Relaxed structures: GaAl2N3

In GaAl2N3, every Ga atom was replaced by B, Y or In. Each began in the structure of GaAl2N3, and the atoms and the lattice relaxed within its symmetry.

BAl2N3 (P-3m1), unstable to distortion according to a learned potential, relaxed in PBEsol (VASP):
{"group": "P-3m1", "cell": {"a": 2.742, "c": 6.711}, "sites": [["Al", "2d", "1/3", "2/3", 0.8248], ["B", "1b", 0, 0, 0.5], ["N", "1a", 0, 0, 0], ["N", "2d", "1/3", "2/3", 0.3542]]}

YAl2N3 (P-3m1), relaxed in PBEsol (VASP):
{"group": "P-3m1", "cell": {"a": 3.081, "c": 7.497}, "sites": [["Al", "2d", "1/3", "2/3", 0.8455], ["N", "1a", 0, 0, 0], ["N", "2d", "1/3", "2/3", 0.3026], ["Y", "1b", 0, 0, 0.5]]}

InAl2N3 (P-3m1), held on the lattice of GaAl2N3, relaxed in PBEsol (VASP):
{"group": "P-3m1", "cell": {"a": 2.903, "c": 7.116}, "sites": [["Al", "2d", "1/3", "2/3", 0.8452], ["In", "1b", 0, 0, 0.5], ["N", "1a", 0, 0, 0], ["N", "2d", "1/3", "2/3", 0.3027]]}
